Crystal record: Cu2Ga2Ge (P-3m1)

Cu2Ga2Ge was modelled from Rh2Ga2Ge (P-3m1) by replacing Rh by Cu.

Method
r2SCAN: meta-GGA DFT, gave the structure
HSE06: hybrid DFT, relaxed for itself

Computing times, on virtual CPUs of a shared Intel Xeon server
Method | k-points | One run
r2SCAN | 11×11×8 | 85 s on 1 CPU
r2SCAN+D3(BJ)-ATM | 11×11×8 | 3.6 min on 2 CPUs
HSE06 | 9×9×7 | 69 s on 6 CPUs
HISS | 9×9×7 | 74 s on 6 CPUs
One run is the wall time to compute the 5-atom cell from scratch, at fixed geometry with those k-points, plus any analysis of its bands, orbitals and charges, which differs between methods.

A machine-learned potential finds that this structure, once disturbed, distorts and gains at least 22 meV per atom. The plasma energy is the unscreened one, from the bands' slopes on the Fermi surface, which was sampled on a fine grid of its own, and not on the k-mesh. It is not the plasmon's energy, which is shifted by transitions between bands. Among metals that have been measured, Drude fits to optical data mostly come within 10% of such values for simple and noble metals. They are up to about 40% lower for transition metals and their compounds, and lower still for strongly correlated ones. The mean over directions is a root mean square. The product ρλ of resistivity and mean free path follows from the Fermi surface alone, which was sampled on a fine grid of its own, and not on the k-mesh. It assumes one mean free path λ for all electrons, and gives neither ρ nor λ by itself. The smaller it is, the less resistivity a thin film's or wire's surfaces add. As a guide to real films it is rough: among metals that have been measured, fits to resistivity against thickness match it for some, and are larger for most, at times tenfold. The mean over directions is a harmonic one. HSE06 tends to make a metal's bands too wide and its moments too large, so a GGA is often nearer to measurement.

Structure
The crystal is trigonal, P-3m1 (No. 164), with a = 4.141 Å, c = 5.218 Å. Its sites are Ga 2d (2/3, 1/3, 0.360); Ge 1a (0, 0, 0); Cu 2d (1/3, 2/3, 0.162).

Properties
Formation energy (eV/atom): r2SCAN gives 0.096, HSE06 gives 0.066
Volume per atom (Å³): r2SCAN gives 15.49, HSE06 gives 15.97
Drude plasma energy (mean over directions), in eV: r2SCAN gives 7.49
Resistivity times mean free path, ρλ (mean over directions), in 10⁻¹⁶ Ω m²: r2SCAN gives 9.4

It has no band gap in r2SCAN. It has none in HSE06 or HISS either.

Stability
At 0 K, PBEsol in a DFT program finds it unstable against strain, though HSE06 finds no imaginary vibration at the zone centre. In r2SCAN it is unstable against its elements.